Trigonal Ga5AlP5Sb from first principles

This crystal was modelled from Ga5AlAs5Sb (P3m1; itself made from GaAs by substitution) by replacing As by P.

Method
Structure relaxed by PBEsol in a DFT program. Relaxed separately: the machine-learned potential PET-OMat-S and r2SCAN.

Computing times, on virtual CPUs of a shared Intel Xeon (Granite Rapids) server
Method | k-points | One run
PBEsol | 7×7×1 | 77 s on 1 CPU
r2SCAN | 7×7×1 | 52 s on 1 CPU
PET-OMat-S | n/a | under 1 s on 1 CPU
One run is the wall time to compute the 12-atom cell from scratch, at fixed geometry with those k-points, plus any analysis of its bands, orbitals and charges, which differs between methods.

The formation energy's elemental references include orthorhombic P.

Structure
data_Ga5AlP5Sb
_symmetry_space_group_name_H-M 'P3m1'
_symmetry_Int_Tables_number 156
_cell_length_a 3.913
_cell_length_b 3.913
_cell_length_c 19.4
_cell_angle_alpha 90
_cell_angle_beta 90
_cell_angle_gamma 120
loop_
_atom_site_label
_atom_site_fract_x
_atom_site_fract_y
_atom_site_fract_z
Al1 0.3333 0.6667 0.3303
Ga1 0.6667 0.3333 0.1691
Ga2 0.3333 0.6667 0.6531
Ga3 0.6667 0.3333 0.4923
Ga4 0.3333 0.6667 0.008
Ga5 0.6667 0.3333 0.8482
P1 0.3333 0.6667 0.1299
P2 0.6667 0.3333 0.2913
P3 0.3333 0.6667 0.4531
P4 0.6667 0.3333 0.6148
P5 0.6667 0.3333 0.9687
Sb1 0.3333 0.6667 0.7893

Properties
Formation energy (eV/atom): PBEsol gives −0.334, PET-OMat-S gives −0.361, r2SCAN gives −0.451
Volume per atom (Å³): PBEsol gives 21.43, PET-OMat-S gives 22.23, r2SCAN gives 21.62
Bulk modulus (GPa): PBEsol gives 76, PET-OMat-S gives 68, r2SCAN gives 80
Shear modulus (GPa): PBEsol gives 39, PET-OMat-S gives 41, r2SCAN gives 50

It has no band gap in PBEsol.

Stability
At 0 K, PBEsol finds no imaginary vibration at the zone centre.